Orthorhombic H2Cl3 from first principles

H2Cl3 was derived from H2I3 (Fdd2) by replacing I by Cl.

How was it computed?
rVV10: plane-wave DFT (our DFT code), gave the structure
HSE06+D3(BJ): hybrid DFT (our DFT code), relaxed for itself

Computing times, on virtual CPUs of a shared AMD EPYC server
Method | k-points | One run
rVV10 (our DFT code) | 13×13×13 | 3.1 min on 1 CPU
r2SCAN+D3(BJ) (VASP) | 13×13×13 | not given
HSE06+D3(BJ) (our DFT code) | 12×12×12 | 1.8 min on 16 CPUs
One run is the wall time to compute the 10-atom cell from scratch, at fixed geometry with those k-points, plus any analysis of its bands, orbitals and charges, which differs between methods.

A machine-learned potential finds that this structure, once disturbed, distorts and gains at least 110 meV per atom. rVV10: This metal's shear constants change too much with the k-mesh or smearing to give. HSE06+D3(BJ) (our DFT code): In tests on layered crystals, this functional made a layer's own lattice about 1% too small, and put the layers about 3% too close. HSE06+D3(BJ) tends to make a metal's bands too wide and its moments too large, so a GGA is often nearer to measurement. The density of states is a broadened average over interpolated bands, and can be 20% or more from the value at the Fermi level itself. The geometry comes from the rVV10 functional, which tends to make lattice constants too large, by up to about 3%.

Where are the atoms?
The crystal is orthorhombic (Fdd2). Its primitive cell in fractional coordinates:
a, b, c = 2.353, 7.028, 11.535 Å; α, β, γ = 89.02°, 95.85°, 99.64°
H 0.9597 0.0718 0.0268
H 0.1121 0.0718 0.9732
H 0.389 0.5718 0.5268
H 0.1829 0.5718 0.4732
Cl 0.7784 0.5567 0
Cl 0.0284 0.0567 0.5
Cl 0.4231 0.3109 0.749
Cl 0.8878 0.3109 0.251
Cl 0.8868 0.8109 0.249
Cl 0.9241 0.8109 0.751

What does the calculation predict?
Property | Method and value
Formation energy (eV/atom) | rVV10 gives −0.047, HSE06+D3(BJ) gives 0.125
Volume per atom (Å³) | rVV10 gives 18.71, HSE06+D3(BJ) gives 19.13
Density of states at E_F (states/eV per atom) | rVV10 gives 0.53, HSE06+D3(BJ) gives 0.33

It has no band gap in rVV10, and the states at the Fermi level are mainly Cl p. It has none in HSE06+D3(BJ) either. Local-orbital LDA in the program SIESTA disagrees on the volume per atom, giving 16.85 Å³. Local-orbital LDA in the program CP2K has no result, as its relaxation didn't settle in 14 steps.

What is known of its stability?
At 0 K, rVV10 finds no imaginary vibration at the zone centre.